Relaxed structures: Pd4Ag2ZnHg

In Pd4Ag2ZnHg, every Hg atom was replaced by Mg, Al, Ga or Cd. Each began in the structure of Pd4Ag2ZnHg, and the atoms and the lattice relaxed within its symmetry.

Pd4Ag2ZnHg (P4/mmm), relaxed in r2SCAN (our DFT code):
{"group": "P4/mmm", "cell": {"a": 4.263, "c": 7.025}, "sites": [["Ag", "1a", 0, 0, 0], ["Ag", "1c", 0.5, 0.5, 0], ["Hg", "1d", 0.5, 0.5, 0.5], ["Pd", "4i", 0, 0.5, 0.2601], ["Zn", "1b", 0, 0, 0.5]]}

Pd4Ag2ZnHg (P4/mmm), relaxed in PBEsol (our DFT code):
{"group": "P4/mmm", "cell": {"a": 4.192, "c": 7.062}, "sites": [["Ag", "1a", 0, 0, 0], ["Ag", "1c", 0.5, 0.5, 0], ["Hg", "1d", 0.5, 0.5, 0.5], ["Pd", "4i", 0, 0.5, 0.2584], ["Zn", "1b", 0, 0, 0.5]]}

Pd4Ag2ZnHg (P4/mmm), relaxed in optB86b-vdW (VASP):
{"group": "P4/mmm", "cell": {"a": 4.237, "c": 7.116}, "sites": [["Ag", "1a", 0, 0, 0], ["Ag", "1c", 0.5, 0.5, 0], ["Hg", "1d", 0.5, 0.5, 0.5], ["Pd", "4i", 0, 0.5, 0.2573], ["Zn", "1b", 0, 0, 0.5]]}

Pd4Ag2ZnHg (P4/mmm), relaxed in r2SCAN+SOC (our DFT code):
{"group": "P4/mmm", "cell": {"a": 4.257, "c": 7.028}, "sites": [["Ag", "1a", 0, 0, 0], ["Ag", "1c", 0.5, 0.5, 0], ["Hg", "1d", 0.5, 0.5, 0.5], ["Pd", "4i", 0, 0.5, 0.2605], ["Zn", "1b", 0, 0, 0.5]]}

Pd4Ag2ZnHg (P4/mmm), relaxed in rMS-RPBEl (VASP):
{"group": "P4/mmm", "cell": {"a": 4.196, "c": 7.228}, "sites": [["Ag", "1a", 0, 0, 0], ["Ag", "1c", 0.5, 0.5, 0], ["Hg", "1d", 0.5, 0.5, 0.5], ["Pd", "4i", 0, 0.5, 0.2584], ["Zn", "1b", 0, 0, 0.5]]}

Pd4Ag2ZnHg (P4/mmm), relaxed in HSE06 (our DFT code):
{"group": "P4/mmm", "cell": {"a": 4.354, "c": 6.807}, "sites": [["Ag", "1a", 0, 0, 0], ["Ag", "1c", 0.5, 0.5, 0], ["Hg", "1d", 0.5, 0.5, 0.5], ["Pd", "4i", 0, 0.5, 0.2613], ["Zn", "1b", 0, 0, 0.5]]}

Pd4Ag2ZnHg (P4/mmm), relaxed in LDA (SIESTA):
{"group": "P4/mmm", "cell": {"a": 4.113, "c": 7.109}, "sites": [["Ag", "1a", 0, 0, 0], ["Ag", "1c", 0.5, 0.5, 0], ["Hg", "1d", 0.5, 0.5, 0.5], ["Pd", "4i", 0, 0.5, 0.2567], ["Zn", "1b", 0, 0, 0.5]]}

Pd4Ag2MgZn (P4/mmm), relaxed in PBEsol (our DFT code):
{"group": "P4/mmm", "cell": {"a": 4.162, "c": 6.914}, "sites": [["Ag", "1a", 0, 0, 0], ["Ag", "1c", 0.5, 0.5, 0], ["Mg", "1d", 0.5, 0.5, 0.5], ["Pd", "4i", 0, 0.5, 0.269], ["Zn", "1b", 0, 0, 0.5]]}

Pd4Ag2MgZn (P4/mmm), relaxed in optB86b-vdW (VASP):
{"group": "P4/mmm", "cell": {"a": 4.2, "c": 6.952}, "sites": [["Ag", "1a", 0, 0, 0], ["Ag", "1c", 0.5, 0.5, 0], ["Mg", "1d", 0.5, 0.5, 0.5], ["Pd", "4i", 0, 0.5, 0.2696], ["Zn", "1b", 0, 0, 0.5]]}

Pd4Ag2MgZn (P4/mmm), relaxed in r2SCAN+SOC (our DFT code):
{"group": "P4/mmm", "cell": {"a": 4.202, "c": 6.94}, "sites": [["Ag", "1a", 0, 0, 0], ["Ag", "1c", 0.5, 0.5, 0], ["Mg", "1d", 0.5, 0.5, 0.5], ["Pd", "4i", 0, 0.5, 0.2714], ["Zn", "1b", 0, 0, 0.5]]}

Pd4Ag2MgZn (P4/mmm), relaxed in HSE06 (our DFT code):
{"group": "P4/mmm", "cell": {"a": 4.277, "c": 6.806}, "sites": [["Ag", "1a", 0, 0, 0], ["Ag", "1c", 0.5, 0.5, 0], ["Mg", "1d", 0.5, 0.5, 0.5], ["Pd", "4i", 0, 0.5, 0.2732], ["Zn", "1b", 0, 0, 0.5]]}

Pd4Ag2AlZn (P4/mmm), relaxed in PBEsol (our DFT code):
{"group": "P4/mmm", "cell": {"a": 4.098, "c": 6.987}, "sites": [["Ag", "1a", 0, 0, 0], ["Ag", "1c", 0.5, 0.5, 0], ["Al", "1d", 0.5, 0.5, 0.5], ["Pd", "4i", 0, 0.5, 0.2783], ["Zn", "1b", 0, 0, 0.5]]}

Pd4Ag2AlZn (P4/mmm), relaxed in optB86b-vdW (VASP):
{"group": "P4/mmm", "cell": {"a": 4.131, "c": 7.041}, "sites": [["Ag", "1a", 0, 0, 0], ["Ag", "1c", 0.5, 0.5, 0], ["Al", "1d", 0.5, 0.5, 0.5], ["Pd", "4i", 0, 0.5, 0.2786], ["Zn", "1b", 0, 0, 0.5]]}

Pd4Ag2AlZn (P4/mmm), relaxed in r2SCAN+SOC (our DFT code):
{"group": "P4/mmm", "cell": {"a": 4.127, "c": 7.044}, "sites": [["Ag", "1a", 0, 0, 0], ["Ag", "1c", 0.5, 0.5, 0], ["Al", "1d", 0.5, 0.5, 0.5], ["Pd", "4i", 0, 0.5, 0.2805], ["Zn", "1b", 0, 0, 0.5]]}

Pd4Ag2AlZn (P4/mmm), relaxed in rMS-RPBEl (VASP):
{"group": "P4/mmm", "cell": {"a": 4.127, "c": 7.039}, "sites": [["Ag", "1a", 0, 0, 0], ["Ag", "1c", 0.5, 0.5, 0], ["Al", "1d", 0.5, 0.5, 0.5], ["Pd", "4i", 0, 0.5, 0.2793], ["Zn", "1b", 0, 0, 0.5]]}

Pd4Ag2AlZn (P4/mmm), relaxed in HSE06 (our DFT code):
{"group": "P4/mmm", "cell": {"a": 4.143, "c": 7.076}, "sites": [["Ag", "1a", 0, 0, 0], ["Ag", "1c", 0.5, 0.5, 0], ["Al", "1d", 0.5, 0.5, 0.5], ["Pd", "4i", 0, 0.5, 0.2826], ["Zn", "1b", 0, 0, 0.5]]}

Pd4Ag2ZnGa (P4/mmm), relaxed in PBEsol (our DFT code):
{"group": "P4/mmm", "cell": {"a": 4.109, "c": 6.972}, "sites": [["Ag", "1a", 0, 0, 0], ["Ag", "1c", 0.5, 0.5, 0], ["Ga", "1d", 0.5, 0.5, 0.5], ["Pd", "4i", 0, 0.5, 0.2774], ["Zn", "1b", 0, 0, 0.5]]}

Pd4Ag2ZnGa (P4/mmm), relaxed in optB86b-vdW (VASP):
{"group": "P4/mmm", "cell": {"a": 4.142, "c": 7.03}, "sites": [["Ag", "1a", 0, 0, 0], ["Ag", "1c", 0.5, 0.5, 0], ["Ga", "1d", 0.5, 0.5, 0.5], ["Pd", "4i", 0, 0.5, 0.2774], ["Zn", "1b", 0, 0, 0.5]]}

Pd4Ag2ZnGa (P4/mmm), relaxed in r2SCAN+SOC (our DFT code):
{"group": "P4/mmm", "cell": {"a": 4.14, "c": 7.03}, "sites": [["Ag", "1a", 0, 0, 0], ["Ag", "1c", 0.5, 0.5, 0], ["Ga", "1d", 0.5, 0.5, 0.5], ["Pd", "4i", 0, 0.5, 0.2794], ["Zn", "1b", 0, 0, 0.5]]}

Pd4Ag2ZnGa (P4/mmm), relaxed in rMS-RPBEl (VASP):
{"group": "P4/mmm", "cell": {"a": 4.137, "c": 7.026}, "sites": [["Ag", "1a", 0, 0, 0], ["Ag", "1c", 0.5, 0.5, 0], ["Ga", "1d", 0.5, 0.5, 0.5], ["Pd", "4i", 0, 0.5, 0.2783], ["Zn", "1b", 0, 0, 0.5]]}

Pd4Ag2ZnGa (P4/mmm), relaxed in HSE06 (our DFT code):
{"group": "P4/mmm", "cell": {"a": 4.159, "c": 7.063}, "sites": [["Ag", "1a", 0, 0, 0], ["Ag", "1c", 0.5, 0.5, 0], ["Ga", "1d", 0.5, 0.5, 0.5], ["Pd", "4i", 0, 0.5, 0.2811], ["Zn", "1b", 0, 0, 0.5]]}

Pd4Ag2ZnCd (P4/mmm), relaxed in PBEsol (our DFT code) (doubtful: two programs disagree under PBEsol):
{"group": "P4/mmm", "cell": {"a": 4.198, "c": 6.974}, "sites": [["Ag", "1a", 0, 0, 0], ["Ag", "1c", 0.5, 0.5, 0], ["Cd", "1d", 0.5, 0.5, 0.5], ["Pd", "4i", 0, 0.5, 0.2613], ["Zn", "1b", 0, 0, 0.5]]}

Pd4Ag2ZnCd (P4/mmm), relaxed in optB86b-vdW (VASP):
{"group": "P4/mmm", "cell": {"a": 4.244, "c": 7.016}, "sites": [["Ag", "1a", 0, 0, 0], ["Ag", "1c", 0.5, 0.5, 0], ["Cd", "1d", 0.5, 0.5, 0.5], ["Pd", "4i", 0, 0.5, 0.2606], ["Zn", "1b", 0, 0, 0.5]]}

Pd4Ag2ZnCd (P4/mmm), relaxed in r2SCAN+SOC (our DFT code):
{"group": "P4/mmm", "cell": {"a": 4.256, "c": 6.965}, "sites": [["Ag", "1a", 0, 0, 0], ["Ag", "1c", 0.5, 0.5, 0], ["Cd", "1d", 0.5, 0.5, 0.5], ["Pd", "4i", 0, 0.5, 0.2631], ["Zn", "1b", 0, 0, 0.5]]}

Pd4Ag2ZnCd (P4/mmm), relaxed in rMS-RPBEl (VASP):
{"group": "P4/mmm", "cell": {"a": 4.222, "c": 7.072}, "sites": [["Ag", "1a", 0, 0, 0], ["Ag", "1c", 0.5, 0.5, 0], ["Cd", "1d", 0.5, 0.5, 0.5], ["Pd", "4i", 0, 0.5, 0.2609], ["Zn", "1b", 0, 0, 0.5]]}

Pd4Ag2ZnCd (P4/mmm), relaxed in HSE06 (our DFT code):
{"group": "P4/mmm", "cell": {"a": 4.342, "c": 6.792}, "sites": [["Ag", "1a", 0, 0, 0], ["Ag", "1c", 0.5, 0.5, 0], ["Cd", "1d", 0.5, 0.5, 0.5], ["Pd", "4i", 0, 0.5, 0.2639], ["Zn", "1b", 0, 0, 0.5]]}

Pd4Ag2ZnCd (P4/mmm), relaxed in LDA (SIESTA):
{"group": "P4/mmm", "cell": {"a": 4.164, "c": 6.877}, "sites": [["Ag", "1a", 0, 0, 0], ["Ag", "1c", 0.5, 0.5, 0], ["Cd", "1d", 0.5, 0.5, 0.5], ["Pd", "4i", 0, 0.5, 0.2609], ["Zn", "1b", 0, 0, 0.5]]}

Pd4Ag2ZnGa (P4/mmm), held on the lattice of Pd4Ag2ZnHg, relaxed in r2SCAN (our DFT code):
{"group": "P4/mmm", "cell": {"a": 4.263, "c": 7.024}, "sites": [["Ag", "1a", 0, 0, 0], ["Ag", "1c", 0.5, 0.5, 0], ["Ga", "1d", 0.5, 0.5, 0.5], ["Pd", "4i", 0, 0.5, 0.2824], ["Zn", "1b", 0, 0, 0.5]]}

Pd4Ag2ZnGa (P4/mmm), held on the lattice of Pd4Ag2ZnHg, relaxed in PBEsol (our DFT code):
{"group": "P4/mmm", "cell": {"a": 4.192, "c": 7.062}, "sites": [["Ag", "1a", 0, 0, 0], ["Ag", "1c", 0.5, 0.5, 0], ["Ga", "1d", 0.5, 0.5, 0.5], ["Pd", "4i", 0, 0.5, 0.2798], ["Zn", "1b", 0, 0, 0.5]]}

Pd4Ag2ZnGa (P4/mmm), held on the lattice of Pd4Ag2ZnHg, relaxed in optB86b-vdW (VASP):
{"group": "P4/mmm", "cell": {"a": 4.237, "c": 7.117}, "sites": [["Ag", "1a", 0, 0, 0], ["Ag", "1c", 0.5, 0.5, 0], ["Ga", "1d", 0.5, 0.5, 0.5], ["Pd", "4i", 0, 0.5, 0.2801], ["Zn", "1b", 0, 0, 0.5]]}

Pd4Ag2ZnGa (P4/mmm), held on the lattice of Pd4Ag2ZnHg, relaxed in r2SCAN+SOC (our DFT code):
{"group": "P4/mmm", "cell": {"a": 4.257, "c": 7.029}, "sites": [["Ag", "1a", 0, 0, 0], ["Ag", "1c", 0.5, 0.5, 0], ["Ga", "1d", 0.5, 0.5, 0.5], ["Pd", "4i", 0, 0.5, 0.2822], ["Zn", "1b", 0, 0, 0.5]]}

Pd4Ag2ZnGa (P4/mmm), held on the lattice of Pd4Ag2ZnHg, relaxed in rMS-RPBEl (VASP):
{"group": "P4/mmm", "cell": {"a": 4.196, "c": 7.228}, "sites": [["Ag", "1a", 0, 0, 0], ["Ag", "1c", 0.5, 0.5, 0], ["Ga", "1d", 0.5, 0.5, 0.5], ["Pd", "4i", 0, 0.5, 0.2817], ["Zn", "1b", 0, 0, 0.5]]}

Pd4Ag2ZnGa (P4/mmm), held on the lattice of Pd4Ag2ZnHg, relaxed in HSE06 (our DFT code):
{"group": "P4/mmm", "cell": {"a": 4.353, "c": 6.811}, "sites": [["Ag", "1a", 0, 0, 0], ["Ag", "1c", 0.5, 0.5, 0], ["Ga", "1d", 0.5, 0.5, 0.5], ["Pd", "4i", 0, 0.5, 0.2832], ["Zn", "1b", 0, 0, 0.5]]}
